Relaxed structures: CaPb2Te3

Films of CaPb2Te3 were cut with (10-10) or (11-20) faces. Each has the bulk's composition, and bare surfaces. Indices refer to the conventional cell of the ordered crystal (P-3m1). On the cubic axes of the simpler crystal in which Ca and Pb aren't told apart, (10-10) is of the type {211} and (11-20) is of the type {110}. The in-plane lattice was held at the bulk's, and all atoms relaxed.

CaPb2Te3 (P-3m1), relaxed in SOGGA (VASP):
{"group": "P-3m1", "cell": {"a": 4.504, "c": 11.094}, "sites": [["Ca", "1a", 0, 0, 0], ["Pb", "2d", "1/3", "2/3", 0.6681], ["Te", "1b", 0, 0, 0.5], ["Te", "2d", "1/3", "2/3", 0.1613]]}

The (10-10) surface of CaPb2Te3 (P-3m1), 11.8 Å film, relaxed in HSE06 (our DFT code):
18
Lattice="4.581 0 0 0 11.2643 0 0 0 23.4507" pbc="T T F"
Te 0 1.595 6.44
Pb 0 7.377 6.731
Te 2.291 5.663 7.675
Ca 2.291 0.127 7.821
Pb 0 3.345 8.79
Te 0 9.364 9.028
Pb 2.291 7.345 10.424
Te 2.291 1.807 10.45
Ca 0 0 11.725
Te 0 5.632 11.725
Pb 2.291 3.919 13.027
Te 2.291 9.457 13
Te 0 1.9 14.423
Pb 0 7.919 14.66
Ca 2.291 11.137 15.63
Te 2.291 5.601 15.776
Pb 0 3.887 16.72
Te 0 9.669 17.011

The (10-10) surface of CaPb2Te3 (P-3m1), 11.8 Å film, relaxed in PBEsol (our DFT code):
18
Lattice="4.5256 0 0 0 11.1377 0 0 0 23.4507" pbc="T T F"
Te 0 1.624 6.521
Pb 0 7.29 6.802
Te 2.263 5.54 7.712
Ca 2.263 0.156 7.874
Pb 0 3.358 8.895
Te 0 9.278 9.083
Pb 2.263 7.274 10.414
Te 2.263 1.797 10.497
Ca 0 0 11.725
Te 0 5.569 11.725
Pb 2.263 3.864 13.036
Te 2.263 9.341 12.954
Te 0 1.86 14.368
Pb 0 7.78 14.556
Ca 2.263 10.982 15.576
Te 2.263 5.598 15.739
Pb 0 3.848 16.649
Te 0 9.514 16.93

The (10-10) surface of CaPb2Te3 (P-3m1), 11.8 Å film, relaxed in r2SCAN (our DFT code):
18
Lattice="4.5883 0 0 0 11.2806 0 0 0 23.4507" pbc="T T F"
Te 0 1.599 6.429
Pb 0 7.408 6.722
Te 2.294 5.675 7.655
Ca 2.294 0.133 7.815
Pb 0 3.355 8.785
Te 0 9.391 9.033
Te 2.294 1.805 10.448
Pb 2.294 7.356 10.42
Ca 0 0 11.725
Te 0 5.64 11.725
Pb 2.294 3.924 13.03
Te 2.294 9.475 13.003
Te 0 1.89 14.418
Pb 0 7.926 14.666
Ca 2.294 11.147 15.635
Te 2.294 5.605 15.795
Pb 0 3.872 16.729
Te 0 9.681 17.021

The (10-10) surface of CaPb2Te3 (P-3m1), 11.8 Å film, relaxed in SOGGA (VASP):
18
Lattice="4.5048 0 0 0 11.0925 0 0 0 23.4507" pbc="T T F"
Te 0 1.64 6.539
Pb 0 7.251 6.824
Te 2.252 5.499 7.733
Ca 2.252 0.158 7.887
Pb 0 3.358 8.923
Te 0 9.234 9.099
Pb 2.252 7.244 10.415
Te 2.252 1.802 10.51
Ca 0 0 11.725
Te 0 5.546 11.725
Te 2.252 9.29 12.941
Pb 2.252 3.849 13.036
Te 0 1.858 14.352
Pb 0 7.734 14.528
Ca 2.252 10.934 15.563
Te 2.252 5.594 15.718
Pb 0 3.842 16.627
Te 0 9.452 16.911

The (11-20) surface of CaPb2Te3 (P-3m1), 11.3 Å film, relaxed in HSE06 (our DFT code):
30
Lattice="11.2643 0 0 0 7.9346 0 0 0 22.0505" pbc="T T F"
Te 9.498 1.414 6.441
Te 5.632 3.967 6.383
Te 1.767 6.521 6.441
Pb 3.744 1.329 6.608
Pb 7.52 6.606 6.608
Ca 0 3.967 6.728
Pb 7.544 2.665 8.521
Pb 3.72 5.27 8.521
Te 5.632 0 8.608
Ca 0 0 8.679
Te 1.914 2.582 8.741
Te 9.35 5.352 8.741
Te 9.481 1.341 11.025
Pb 3.815 1.388 11.025
Ca 0 3.967 11.025
Te 5.632 3.967 11.025
Pb 7.45 6.547 11.025
Te 1.783 6.594 11.025
Te 1.914 2.582 13.31
Te 9.35 5.352 13.31
Ca 0 0 13.371
Te 5.632 0 13.442
Pb 7.544 2.665 13.529
Pb 3.72 5.27 13.529
Ca 0 3.967 15.322
Pb 3.744 1.329 15.442
Pb 7.52 6.606 15.442
Te 9.498 1.414 15.61
Te 1.767 6.521 15.61
Te 5.632 3.967 15.668

The (11-20) surface of CaPb2Te3 (P-3m1), 11.3 Å film, relaxed in PBEsol (our DFT code):
30
Lattice="11.1377 0 0 0 7.8385 0 0 0 22.0505" pbc="T T F"
Te 5.569 3.919 6.436
Te 9.385 1.374 6.502
Te 1.753 6.465 6.502
Pb 3.678 1.301 6.667
Pb 7.46 6.537 6.667
Ca 0 3.919 6.756
Pb 7.445 2.643 8.581
Pb 3.693 5.195 8.581
Ca 0 0 8.714
Te 5.569 0 8.679
Te 1.86 2.57 8.781
Te 9.277 5.269 8.781
Pb 3.757 1.331 11.025
Te 9.351 1.32 11.025
Ca 0 3.919 11.025
Te 5.569 3.919 11.025
Te 1.787 6.519 11.025
Pb 7.38 6.507 11.025
Ca 0 0 13.337
Te 1.86 2.57 13.269
Te 9.277 5.269 13.269
Te 5.569 0 13.371
Pb 7.445 2.643 13.469
Pb 3.693 5.195 13.469
Ca 0 3.919 15.295
Pb 3.678 1.301 15.383
Pb 7.46 6.537 15.383
Te 9.385 1.374 15.548
Te 1.753 6.465 15.548
Te 5.569 3.919 15.615

The (11-20) surface of CaPb2Te3 (P-3m1), 11.3 Å film, relaxed in r2SCAN (our DFT code):
30
Lattice="11.2806 0 0 0 7.9471 0 0 0 22.0505" pbc="T T F"
Te 9.517 1.416 6.435
Te 5.64 3.974 6.369
Te 1.763 6.531 6.435
Pb 3.736 1.321 6.598
Pb 7.544 6.626 6.598
Ca 0 3.974 6.717
Pb 7.548 2.675 8.515
Pb 3.733 5.272 8.515
Te 5.64 0 8.605
Ca 0 0 8.678
Te 1.905 2.588 8.738
Te 9.376 5.359 8.738
Te 9.498 1.343 11.025
Pb 3.814 1.38 11.025
Ca 0 3.974 11.025
Te 5.64 3.974 11.025
Te 1.782 6.604 11.025
Pb 7.466 6.567 11.025
Te 1.905 2.588 13.313
Te 9.376 5.359 13.313
Ca 0 0 13.372
Te 5.64 0 13.445
Pb 7.548 2.675 13.535
Pb 3.733 5.272 13.535
Ca 0 3.974 15.333
Pb 3.736 1.321 15.452
Pb 7.544 6.626 15.452
Te 9.517 1.416 15.616
Te 1.763 6.531 15.616
Te 5.64 3.974 15.682

The (11-20) surface of CaPb2Te3 (P-3m1), 11.3 Å film, relaxed in SOGGA (VASP):
30
Lattice="11.0925 0 0 0 7.8025 0 0 0 22.0505" pbc="T T F"
Te 9.335 1.364 6.518
Te 5.546 3.901 6.458
Te 1.758 6.439 6.518
Pb 3.666 1.297 6.685
Pb 7.427 6.505 6.685
Ca 0 3.901 6.764
Pb 7.409 2.631 8.602
Pb 3.683 5.172 8.602
Ca 0 0 8.722
Te 5.546 0 8.697
Te 1.858 2.561 8.795
Te 9.235 5.242 8.795
Pb 3.744 1.318 11.025
Te 9.298 1.312 11.025
Ca 0 3.901 11.025
Te 5.546 3.901 11.025
Te 1.794 6.49 11.025
Pb 7.348 6.485 11.025
Ca 0 0 13.329
Te 1.858 2.561 13.255
Te 9.235 5.242 13.255
Te 5.546 0 13.353
Pb 7.409 2.631 13.449
Pb 3.683 5.172 13.449
Ca 0 3.901 15.287
Pb 3.666 1.297 15.366
Pb 7.427 6.505 15.366
Te 9.335 1.364 15.532
Te 1.758 6.439 15.532
Te 5.546 3.901 15.593
